Relaxed structures: MgZnO2

The amount of Cu in MgZnO2 was varied, by putting it in place of one Zn atom (site 1 of 2) in cells of 32 and 16 atoms. In each cell the atoms and the lattice relaxed.

Cu substituting for Zn (site 1 of 2) in MgZnO2 (P3m1), 12.5% Cu, spin-polarized, relaxed in PBEsol (VASP):
{"group": "P3m1", "cell": {"a": 6.524, "c": 10.279}, "sites": [["Cu", "1c", "2/3", "1/3", 0.2486], ["Mg", "1a", 0, 0, 0.0028], ["Mg", "1c", "2/3", "1/3", 0.7545], ["Mg", "3d", 0.1668, 0.3336, 0.7531], ["Mg", "3d", 0.5, 0, 0.0036], ["O", "1a", 0, 0, 0.3073], ["O", "1a", 0, 0, 0.81], ["O", "1c", "2/3", "1/3", 0.0544], ["O", "1c", "2/3", "1/3", 0.5609], ["O", "3d", 0.0005, 0.5002, 0.8105], ["O", "3d", 0.0006, 0.5003, 0.3067], ["O", "3d", 0.1666, 0.3331, 0.0565], ["O", "3d", 0.1668, 0.3336, 0.5596], ["Zn", "1a", 0, 0, 0.501], ["Zn", "3d", 0.1665, 0.3331, 0.2491], ["Zn", "3d", 0.5005, 0.001, 0.5002]]}
